Relaxed structures from a DFT study of Zr on Dy's site in Dy2O3 (Ia-3)

They can include metastable forms and reference structures, such as a clean host or a free molecule. Learned potentials proposed many of the starting structures, and made any amorphous part.

A periodic cell (Dy31O48Zr, net moment 1 μB), relaxed in HSE06:
80
Lattice="0 0 -10.5989 0 10.5989 0 10.5989 0 0" pbc="T T T"
Dy 5.3 0.012 -10.586
Dy 7.967 2.308 -10.574
Dy 2.637 2.969 -10.584
Dy 0.013 5.301 -10.587
Dy 5.312 5.313 -10.592
Dy 2.654 8.313 -10.596
O 9.164 9.274 -9.555
O 3.807 1.379 -9.545
O 6.814 3.939 -9.545
O 1.514 6.687 -9.544
O 9.624 1.404 -9.294
O 1.054 3.807 -9.22
O 6.365 6.83 -9.238
O 4.231 9.112 -9.216
O 1.304 9.625 -9.195
O 6.687 1.055 -9.085
O 3.928 4.256 -9.1
O 9.244 6.382 -9.099
Dy 5.308 2.661 -8.281
Dy 0.025 7.967 -8.291
Dy 2.968 0.015 -7.961
Dy 7.62 5.326 -7.951
Dy 8.313 0.003 -7.945
Dy 2.318 5.308 -7.938
Dy 0.015 2.638 -7.63
Dy 5.298 7.957 -7.606
O 1.378 1.054 -6.792
O 9.242 4.258 -6.81
O 3.932 6.351 -6.786
O 6.676 9.562 -6.799
O 4.256 1.499 -6.67
O 6.351 3.813 -6.666
O 1.054 6.814 -6.66
O 9.571 9.108 -6.675
O 9.112 1.383 -6.367
O 1.499 3.929 -6.343
O 6.802 6.681 -6.344
O 3.788 9.243 -6.341
Dy 0.012 0.014 -5.299
Dy 5.312 0.007 -5.287
Dy 2.66 2.318 -5.291
Dy 7.956 2.993 -5.301
Dy 0.006 5.312 -5.286
Dy 5.309 5.309 -5.29
Dy 2.648 7.621 -5.274
Dy 7.953 8.303 -5.301
O 6.83 1.361 -4.234
O 3.812 3.932 -4.248
O 9.101 6.689 -4.242
O 1.499 9.244 -4.217
O 1.055 1.515 -3.912
O 9.562 3.8 -3.923
O 4.255 6.802 -3.918
O 6.357 9.102 -3.91
O 9.228 9.59 -3.852
O 3.939 1.054 -3.785
O 6.681 4.255 -3.797
O 1.361 6.365 -3.769
Dy 5.325 2.648 -2.978
Dy 10.553 8.005 -2.947
Dy 2.307 0.025 -2.632
Dy 2.992 5.298 -2.642
Dy 8.302 5.298 -2.645
Dy 7.652 10.553 -2.594
Dy 0.002 2.654 -2.286
Dy 5.298 7.954 -2.297
O 1.382 4.232 -1.487
O 6.689 6.357 -1.497
O 3.923 9.571 -1.491
O 9.274 1.044 -1.435
O 6.381 1.5 -1.355
O 4.257 3.789 -1.356
O 9.59 6.747 -1.371
O 1.044 9.164 -1.325
O 1.404 1.305 -0.974
O 9.108 3.924 -1.028
O 3.799 6.676 -1.037
O 6.747 9.228 -1.009
Zr 10.507 10.508 -0.091
Dy 8.005 7.652 -0.046

A periodic cell (Dy31O48Zr, charge -1), relaxed in HSE06:
80
Lattice="0 0 -10.5989 0 10.5989 0 10.5989 0 0" pbc="T T T"
Dy 7.958 2.302 -10.597
Dy 5.281 5.283 -10.596
Dy 7.971 7.652 -10.595
Zr 0.178 0.179 -10.42
Dy 2.524 2.904 -10.45
O 3.952 1.404 -9.629
O 6.809 3.942 -9.552
O 1.503 6.699 -9.562
O 9.205 9.307 -9.589
O 9.528 1.444 -9.267
O 0.97 3.952 -9.196
O 6.341 6.832 -9.232
O 4.221 9.131 -9.239
O 1.332 9.529 -9.154
O 6.699 1.037 -9.096
O 3.908 4.255 -9.077
O 9.219 6.39 -9.105
Dy 5.318 2.66 -8.302
Dy 0.002 7.958 -8.297
Dy 2.904 0.149 -8.075
Dy 8.301 10.582 -7.954
Dy 2.297 5.318 -7.94
Dy 7.622 5.315 -7.944
Dy 0.149 2.524 -7.695
Dy 5.261 7.981 -7.611
O 9.248 4.259 -6.823
O 3.927 6.359 -6.786
O 6.668 9.554 -6.804
O 4.255 1.522 -6.691
O 6.359 3.813 -6.672
O 1.046 6.809 -6.657
O 9.55 9.088 -6.66
O 1.403 0.97 -6.647
O 9.131 1.36 -6.378
O 1.522 3.909 -6.344
O 6.789 6.681 -6.341
O 3.776 9.248 -6.341
Dy 5.283 0.003 -5.317
Dy 2.659 2.297 -5.281
Dy 7.98 2.989 -5.337
Dy 0.003 5.282 -5.316
Dy 5.297 5.298 -5.302
Dy 2.654 7.622 -5.285
Dy 7.944 8.285 -5.293
Dy 10.592 10.592 -5.268
O 6.831 1.367 -4.257
O 3.812 3.927 -4.24
O 9.112 6.675 -4.249
O 1.494 9.219 -4.209
O 1.036 1.503 -3.9
O 9.553 3.795 -3.931
O 4.258 6.789 -3.918
O 6.35 9.112 -3.924
O 3.941 1.047 -3.789
O 6.681 4.258 -3.81
O 1.367 6.342 -3.768
O 9.227 9.538 -3.781
Dy 5.314 2.655 -2.976
Dy 0.003 7.971 -2.947
Dy 8.285 5.306 -2.654
Dy 2.301 0.002 -2.641
Dy 7.652 0.004 -2.629
Dy 2.988 5.262 -2.618
Dy 10.582 2.645 -2.297
Dy 5.306 7.945 -2.314
O 1.36 4.221 -1.468
O 6.675 6.35 -1.487
O 3.938 9.55 -1.511
O 9.307 1.01 -1.394
O 6.39 1.494 -1.38
O 4.258 3.776 -1.351
O 9.538 6.818 -1.372
O 1.009 9.205 -1.292
O 1.444 1.332 -1.07
O 6.818 9.227 -1.061
O 9.088 3.939 -1.049
O 3.794 6.669 -1.045
Dy 10.592 5.331 -0.007
Dy 2.645 8.302 -0.017
Dy 5.33 10.592 -0.007

A periodic cell (Dy31O48Zr, net moment 1 μB), relaxed in HSE06:
80
Lattice="0 0 -10.5989 0 10.5989 0 10.5989 0 0" pbc="T T T"
Zr 0.005 0.006 -10.595
Dy 7.952 2.304 -10.594
Dy 2.619 2.957 -10.587
O 3.812 1.368 -9.568
O 6.798 3.931 -9.554
O 1.499 6.671 -9.559
O 9.17 9.278 -9.577
O 9.567 1.432 -9.279
O 1.033 3.814 -9.234
O 6.352 6.813 -9.241
O 4.232 9.102 -9.234
O 1.322 9.568 -9.171
O 6.67 1.043 -9.101
O 3.916 4.246 -9.112
O 9.228 6.366 -9.107
Dy 5.295 2.65 -8.293
Dy 0.006 7.953 -8.297
Dy 2.955 0.014 -7.982
Dy 2.308 5.296 -7.951
Dy 7.612 5.308 -7.955
Dy 8.292 10.589 -7.957
Dy 0.013 2.62 -7.645
Dy 5.29 7.951 -7.617
O 1.367 1.034 -6.787
O 9.236 4.244 -6.817
O 3.925 6.345 -6.8
O 6.666 9.551 -6.804
O 4.245 1.491 -6.683
O 6.344 3.802 -6.676
O 1.046 6.8 -6.671
O 9.553 9.097 -6.676
O 9.101 1.368 -6.369
O 1.49 3.918 -6.355
O 3.784 9.236 -6.358
O 6.794 6.672 -6.349
Dy 5.297 -0.001 -5.303
Dy 10.597 -0.001 -5.303
Dy 2.649 2.309 -5.304
Dy 7.95 2.985 -5.311
Dy 5.298 5.299 -5.303
Dy 10.597 5.299 -5.303
Dy 2.646 7.613 -5.295
Dy 7.946 8.288 -5.301
O 3.801 3.926 -4.257
O 9.106 6.679 -4.251
O 6.811 1.362 -4.248
O 1.494 9.23 -4.237
O 1.042 1.5 -3.93
O 9.549 3.798 -3.935
O 4.251 6.796 -3.93
O 6.35 9.107 -3.923
O 3.929 1.047 -3.802
O 6.67 4.253 -3.806
O 1.36 6.354 -3.789
O 9.229 9.563 -3.816
Dy 5.305 2.646 -2.989
Dy 10.585 7.977 -2.961
Dy 2.984 5.289 -2.651
Dy 8.287 5.302 -2.655
Dy 2.303 0.007 -2.649
Dy 7.64 10.586 -2.625
Dy 10.588 2.644 -2.309
Dy 5.3 7.947 -2.313
O 1.366 4.232 -1.499
O 6.679 6.352 -1.494
O 3.925 9.554 -1.505
O 9.275 1.026 -1.432
O 6.363 1.495 -1.372
O 4.242 3.785 -1.365
O 9.561 6.786 -1.372
O 1.025 9.169 -1.325
O 3.797 6.667 -1.052
O 1.428 1.321 -1.032
O 9.095 3.927 -1.048
O 6.785 9.231 -1.039
Dy 5.297 -0.001 -0.004
Dy 5.297 5.298 -0.004
Dy 10.597 5.299 -0.004
Dy 7.975 7.641 -0.017
Dy 2.643 8.293 -0.013

A periodic cell (Dy31O48Zr, charge +1), relaxed in DD-RSH-CAM:
80
Lattice="0 0 -10.5989 0 10.5989 0 10.5989 0 0" pbc="T T T"
Dy 7.961 2.283 -10.586
Dy 2.645 2.988 -10.57
O 9.205 9.297 -9.696
O 3.824 1.377 -9.559
O 6.815 3.919 -9.559
O 1.494 6.705 -9.559
O 9.691 1.394 -9.3
O 1.04 3.825 -9.224
O 6.35 6.809 -9.239
O 4.208 9.103 -9.234
O 1.299 9.691 -9.208
O 6.703 1.042 -9.105
O 3.924 4.252 -9.104
O 9.231 6.389 -9.106
Dy 5.31 2.657 -8.289
Dy 0.014 7.962 -8.317
Dy 2.986 0.029 -7.955
Dy 7.612 5.312 -7.952
Dy 8.315 10.581 -7.965
Dy 2.311 5.311 -7.945
Dy 0.029 2.647 -7.612
Dy 5.287 7.949 -7.616
O 1.377 1.041 -6.777
O 9.236 4.245 -6.813
O 3.921 6.353 -6.792
O 6.678 9.558 -6.818
O 4.251 1.497 -6.676
O 6.352 3.809 -6.679
O 1.041 6.815 -6.681
O 9.556 9.103 -6.706
O 9.101 1.367 -6.393
O 6.787 6.676 -6.355
O 3.788 9.237 -6.356
O 1.496 3.925 -6.35
Dy 10.597 0 -5.302
Dy 2.655 2.311 -5.29
Dy 7.949 2.985 -5.313
Dy 5.297 5.298 -5.302
Dy 10.596 5.3 -5.302
Dy 2.648 7.614 -5.29
Dy 7.942 8.286 -5.316
Dy 5.298 10.598 -5.3
O 9.098 6.673 -4.253
O 6.808 1.362 -4.25
O 3.808 3.922 -4.248
O 1.494 9.232 -4.212
O 1.041 1.496 -3.896
O 9.557 3.783 -3.922
O 4.245 6.789 -3.926
O 6.347 9.099 -3.928
O 3.918 1.042 -3.785
O 6.675 4.246 -3.813
O 1.361 6.351 -3.792
O 9.22 9.556 -3.826
Dy 5.311 2.65 -2.988
Dy 10.57 7.95 -2.993
Dy 2.985 5.288 -2.652
Dy 8.286 5.285 -2.658
Dy 7.608 10.571 -2.651
Dy 2.282 0.015 -2.639
Dy 10.58 2.636 -2.285
Dy 5.284 7.942 -2.314
O 1.366 4.208 -1.498
O 6.673 6.348 -1.502
O 3.894 9.557 -1.499
O 9.296 0.906 -1.397
O 6.388 1.495 -1.368
O 4.244 3.788 -1.364
O 9.555 6.776 -1.38
O 0.905 9.205 -1.304
O 9.101 3.895 -1.044
O 3.782 6.678 -1.043
O 6.775 9.22 -1.046
O 1.393 1.301 -0.91
Zr 0 0.003 -0.001
Dy 5.299 5.299 -0.003
Dy 10.597 5.299 -0.003
Dy 7.949 7.608 -0.03
Dy 2.636 8.316 -0.019
Dy 5.299 10.597 -0.002

A periodic cell (Dy31O48Zr, net moment 1 μB), relaxed in DD-RSH-CAM:
80
Lattice="0 0 -10.5989 0 10.5989 0 10.5989 0 0" pbc="T T T"
Dy 5.3 0.012 -10.586
Dy 7.969 2.307 -10.573
Dy 2.635 2.966 -10.584
Dy 0.012 5.301 -10.587
Dy 5.311 5.312 -10.592
Dy 2.652 8.313 -10.597
O 9.172 9.278 -9.557
O 3.811 1.379 -9.543
O 6.812 3.938 -9.543
O 1.511 6.689 -9.543
O 9.625 1.396 -9.297
O 1.055 3.811 -9.22
O 6.368 6.828 -9.237
O 4.229 9.115 -9.216
O 1.301 9.625 -9.203
O 6.688 1.056 -9.088
O 3.927 4.253 -9.103
O 9.243 6.386 -9.101
Dy 5.308 2.66 -8.281
Dy 0.026 7.969 -8.292
Dy 2.965 0.015 -7.964
Dy 7.622 5.325 -7.951
Dy 8.313 0.002 -7.947
Dy 2.318 5.309 -7.939
Dy 0.015 2.635 -7.633
Dy 5.297 7.956 -7.608
O 1.379 1.056 -6.788
O 9.242 4.254 -6.808
O 3.931 6.353 -6.784
O 6.677 9.559 -6.797
O 4.252 1.496 -6.672
O 6.353 3.815 -6.667
O 1.056 6.812 -6.661
O 9.568 9.11 -6.676
O 9.115 1.383 -6.37
O 1.496 3.927 -6.347
O 6.799 6.682 -6.346
O 3.79 9.242 -6.345
Dy 0.012 0.013 -5.298
Dy 5.312 0.007 -5.288
Dy 2.66 2.319 -5.291
Dy 7.956 2.991 -5.302
Dy 0.007 5.311 -5.287
Dy 5.309 5.31 -5.29
Dy 2.648 7.622 -5.275
Dy 7.953 8.301 -5.299
O 6.828 1.362 -4.231
O 3.815 3.932 -4.245
O 9.106 6.69 -4.239
O 1.497 9.243 -4.213
O 1.056 1.512 -3.911
O 9.558 3.802 -3.922
O 4.253 6.799 -3.917
O 6.359 9.106 -3.909
O 9.228 9.587 -3.853
O 3.938 1.056 -3.787
O 6.682 4.253 -3.8
O 1.362 6.368 -3.771
Dy 5.325 2.648 -2.977
Dy 10.554 8.006 -2.944
Dy 2.307 0.026 -2.63
Dy 2.991 5.297 -2.643
Dy 8.3 5.299 -2.645
Dy 7.655 10.555 -2.593
Dy 0.002 2.652 -2.286
Dy 5.299 7.954 -2.299
O 1.382 4.229 -1.484
O 6.689 6.36 -1.493
O 3.922 9.569 -1.489
O 9.277 1.042 -1.427
O 6.385 1.497 -1.356
O 4.254 3.791 -1.357
O 9.587 6.747 -1.371
O 1.042 9.172 -1.321
O 1.396 1.302 -0.974
O 9.11 3.923 -1.031
O 3.801 6.678 -1.04
O 6.746 9.228 -1.012
Zr 10.509 10.509 -0.09
Dy 8.006 7.655 -0.045

A periodic cell (Dy31O48Zr, charge -1), relaxed in DD-RSH-CAM:
80
Lattice="0 0 -10.5989 0 10.5989 0 10.5989 0 0" pbc="T T T"
Dy 7.961 2.3 -10.595
Dy 5.283 5.283 -10.596
Dy 7.973 7.655 -10.597
Zr 0.177 0.178 -10.421
Dy 2.522 2.898 -10.449
O 3.957 1.403 -9.626
O 1.501 6.702 -9.56
O 9.214 9.311 -9.593
O 6.809 3.94 -9.549
O 9.532 1.431 -9.274
O 0.972 3.957 -9.196
O 6.345 6.83 -9.232
O 4.215 9.133 -9.238
O 1.325 9.533 -9.168
O 6.701 1.039 -9.098
O 3.908 4.253 -9.081
O 9.219 6.394 -9.108
Dy 5.317 2.66 -8.3
Dy 0.004 7.961 -8.299
Dy 2.898 0.15 -8.076
Dy 8.302 10.581 -7.957
Dy 2.299 5.317 -7.94
Dy 7.624 5.316 -7.945
Dy 0.15 2.523 -7.701
Dy 5.262 7.981 -7.612
O 9.247 4.255 -6.821
O 3.925 6.362 -6.784
O 6.669 9.552 -6.802
O 4.252 1.518 -6.691
O 6.362 3.815 -6.673
O 1.05 6.809 -6.659
O 9.549 9.091 -6.663
O 1.403 0.973 -6.642
O 9.133 1.361 -6.383
O 1.518 3.909 -6.347
O 6.786 6.683 -6.343
O 3.777 9.247 -6.344
Dy 5.283 0.003 -5.316
Dy 2.659 2.299 -5.282
Dy 7.98 2.987 -5.336
Dy 0.003 5.283 -5.316
Dy 5.297 5.298 -5.302
Dy 2.654 7.624 -5.283
Dy 7.945 8.285 -5.294
Dy 10.591 10.593 -5.269
O 6.83 1.367 -4.253
O 3.815 3.926 -4.237
O 9.114 6.677 -4.246
O 1.491 9.219 -4.205
O 1.039 1.501 -3.898
O 9.552 3.797 -3.929
O 4.255 6.786 -3.917
O 6.353 9.115 -3.922
O 3.94 1.05 -3.79
O 6.682 4.256 -3.813
O 1.367 6.345 -3.769
O 9.226 9.537 -3.785
Dy 5.316 2.654 -2.975
Dy 0.002 7.973 -2.944
Dy 8.284 5.306 -2.654
Dy 2.3 0.003 -2.638
Dy 7.655 0.003 -2.626
Dy 2.987 5.263 -2.618
Dy 10.58 2.642 -2.297
Dy 5.305 7.945 -2.314
O 1.361 4.215 -1.466
O 6.677 6.354 -1.484
O 3.936 9.549 -1.508
O 9.311 1.006 -1.384
O 6.394 1.491 -1.38
O 4.255 3.778 -1.352
O 9.536 6.814 -1.373
O 1.006 9.215 -1.288
O 1.431 1.325 -1.067
O 9.091 3.936 -1.05
O 6.814 9.226 -1.063
O 3.796 6.67 -1.047
Dy 10.593 5.33 -0.007
Dy 2.642 8.303 -0.018
Dy 5.33 10.592 -0.006

A periodic cell (Dy31O48Zr, net moment 1 μB), relaxed in DD-RSH-CAM:
80
Lattice="0 0 -10.5989 0 10.5989 0 10.5989 0 0" pbc="T T T"
Zr 0.005 0.006 -10.595
Dy 7.955 2.302 -10.593
Dy 2.619 2.956 -10.591
O 3.812 1.368 -9.565
O 6.797 3.929 -9.553
O 1.498 6.673 -9.557
O 9.177 9.281 -9.581
O 9.571 1.425 -9.281
O 1.036 3.814 -9.233
O 6.354 6.81 -9.239
O 4.229 9.103 -9.234
O 1.32 9.572 -9.178
O 6.672 1.044 -9.103
O 3.915 4.243 -9.114
O 9.228 6.368 -9.108
Dy 5.295 2.65 -8.293
Dy 0.007 7.957 -8.3
Dy 2.955 0.01 -7.982
Dy 2.308 5.296 -7.951
Dy 7.612 5.308 -7.955
Dy 8.294 10.588 -7.961
Dy 0.01 2.62 -7.646
Dy 5.291 7.952 -7.617
O 1.367 1.037 -6.788
O 9.234 4.242 -6.815
O 3.924 6.347 -6.798
O 6.668 9.55 -6.803
O 4.242 1.488 -6.685
O 6.346 3.804 -6.678
O 1.048 6.798 -6.674
O 9.552 9.099 -6.677
O 9.102 1.368 -6.372
O 1.487 3.917 -6.358
O 6.793 6.673 -6.351
O 3.786 9.234 -6.36
Dy 5.297 -0.001 -5.303
Dy 10.597 -0.001 -5.303
Dy 2.649 2.309 -5.305
Dy 7.95 2.985 -5.311
Dy 5.298 5.299 -5.303
Dy 10.597 5.299 -5.303
Dy 2.645 7.613 -5.295
Dy 7.946 8.289 -5.301
O 3.803 3.925 -4.255
O 6.809 1.364 -4.247
O 9.109 6.681 -4.248
O 1.493 9.229 -4.234
O 1.043 1.498 -3.928
O 9.548 3.799 -3.932
O 4.249 6.794 -3.929
O 6.353 9.11 -3.921
O 3.927 1.048 -3.804
O 6.671 4.25 -3.807
O 1.362 6.355 -3.791
O 9.228 9.56 -3.816
Dy 5.304 2.646 -2.988
Dy 10.587 7.977 -2.96
Dy 2.983 5.29 -2.65
Dy 8.287 5.302 -2.655
Dy 2.3 0.008 -2.645
Dy 7.641 10.589 -2.625
Dy 10.587 2.641 -2.307
Dy 5.301 7.948 -2.313
O 1.367 4.229 -1.498
O 6.68 6.355 -1.491
O 3.924 9.553 -1.504
O 9.278 1.023 -1.425
O 6.366 1.494 -1.372
O 4.241 3.787 -1.367
O 9.559 6.786 -1.372
O 1.021 9.175 -1.323
O 3.798 6.669 -1.053
O 1.421 1.319 -1.028
O 9.097 3.925 -1.049
O 6.785 9.23 -1.042
Dy 5.297 -0.001 -0.004
Dy 5.298 5.298 -0.004
Dy 10.597 5.299 -0.004
Dy 7.975 7.642 -0.014
Dy 2.639 8.296 -0.014
